Li2TiWO6 (P4/mmm)

Li2TiWO6 was modelled from Na2TiMoO6 (P4/mmm; itself made from KTaO3 by substitution) by replacing Mo by W, then replacing Na by Li.

Method
r2SCAN: meta-GGA DFT (VASP), gave the structure
HSE03: hybrid DFT (VASP), at the r2SCAN geometry
PBEsol: plane-wave DFT (Quantum ESPRESSO), relaxed for itself
SevenNet-0: machine-learned potential, relaxed for itself

Computing times, on virtual CPUs of a shared Intel Xeon server
Method | k-points | One run
r2SCAN (VASP) | 9×9×5 | not given
PBEsol (Quantum ESPRESSO) | 9×9×5 | 1.7 min on 6 CPUs
r2SCAN+rVV10 (VASP) | 9×9×5 | not given
HSE03 (VASP) | 5×5×3 | not given
SevenNet-0 | n/a | under 1 s on 1 CPU
One run is the wall time to compute the 10-atom cell from scratch, at fixed geometry with those k-points, plus any analysis of its bands, orbitals and charges, which differs between methods.

A machine-learned potential finds that this structure, once disturbed, distorts and gains at least 76 meV per atom. Spin-orbit coupling is left out of the properties listed below, though the crystal holds W.

Structure
{"space_group": "P4/mmm (No. 123)", "abc_angstrom": [3.834, 3.834, 7.712], "angles": [90, 90, 90], "sites": [["O", "2f", 0, 0.5, 0], ["O", "2g", 0, 0, 0.2439], ["O", "2e", 0, 0.5, 0.5], ["Li", "2h", 0.5, 0.5, 0.3365], ["Ti", "1b", 0, 0, 0.5], ["W", "1a", 0, 0, 0]]}

Ti has 6 O at 1.92 to 1.98 Å; W has 6 O at 1.88 to 1.92 Å.

Stability
At 0 K, SevenNet-0 finds it unstable, with imaginary vibration at the zone centre (down to 174i cm⁻¹).

Properties
Method | Band gap (eV) | Formation energy (eV/atom) | Volume per atom (Å³)
r2SCAN | 0.60 | −2.558 | 11.34
HSE03 | 1.14 | n/a | n/a
PBEsol | 0.25 | −2.404 | 11.29
SevenNet-0 | n/a | n/a | 11.72

In r2SCAN the gap is indirect; the valence edge is mainly O p; the conduction edge is mainly W d.